Relaxed structures: ZrMoGe

In ZrMoGe, a fraction x of the Zr atoms was replaced by Ti. Every composition used one cell of 12 atoms with 4 of these sites, and the atoms and the lattice relaxed.

Zr3TiMo4Ge4 (Pm), relaxed in PBEsol (Quantum ESPRESSO):
{"group": "Pm", "cell": {"a": 6.946, "b": 3.492, "c": 8.262, "beta": 90.09}, "sites": [["Ge", "1a", 0.2504, 0, 0.1393], ["Ge", "1a", 0.7489, 0, 0.3638], ["Ge", "1b", 0.2608, 0.5, 0.6392], ["Ge", "1b", 0.7422, 0.5, 0.8552], ["Mo", "1a", 0.1273, 0, 0.4415], ["Mo", "1a", 0.6277, 0, 0.0597], ["Mo", "1b", 0.3726, 0.5, 0.9381], ["Mo", "1b", 0.8698, 0.5, 0.5627], ["Ti", "1a", 0.5514, 0, 0.6671], ["Zr", "1a", 0.0477, 0, 0.831], ["Zr", "1b", 0.4515, 0.5, 0.3357], ["Zr", "1b", 0.9497, 0.5, 0.1666]]}

ZrTiMo2Ge2 (Pmn21), relaxed in PBEsol (Quantum ESPRESSO):
{"group": "Pmn2_1", "cell": {"a": 3.447, "b": 6.89, "c": 8.238}, "sites": [["Ge", "2a", 0, 0.0067, 0.1426], ["Ge", "2a", 0, 0.489, 0.3604], ["Mo", "2a", 0, 0.3778, 0.0602], ["Mo", "2a", 0, 0.8816, 0.4375], ["Ti", "2a", 0, 0.8029, 0.8333], ["Zr", "2a", 0, 0.2973, 0.666]]}

ZrTi3Mo4Ge4 (Pm), relaxed in PBEsol (Quantum ESPRESSO):
{"group": "Pm", "cell": {"a": 6.83, "b": 3.404, "c": 8.207, "beta": 90.1}, "sites": [["Ge", "1a", 0.2349, 0, 0.1346], ["Ge", "1a", 0.7556, 0, 0.3581], ["Ge", "1b", 0.2544, 0.5, 0.6433], ["Ge", "1b", 0.7574, 0.5, 0.8605], ["Mo", "1a", 0.128, 0, 0.4392], ["Mo", "1a", 0.6312, 0, 0.0615], ["Mo", "1b", 0.3698, 0.5, 0.9363], ["Mo", "1b", 0.8682, 0.5, 0.5655], ["Ti", "1a", 0.0514, 0, 0.8324], ["Ti", "1a", 0.5536, 0, 0.67], ["Ti", "1b", 0.946, 0.5, 0.1648], ["Zr", "1b", 0.4495, 0.5, 0.3338]]}

TiMoGe (Pnma), relaxed in PBEsol (Quantum ESPRESSO):
{"group": "Pnma", "cell": {"a": 6.761, "b": 3.356, "c": 8.186}, "sites": [["Ge", "4c", 0.2414, 0.25, 0.1385], ["Mo", "4c", 0.1311, 0.25, 0.4351], ["Ti", "4c", 0.0546, 0.25, 0.8317]]}
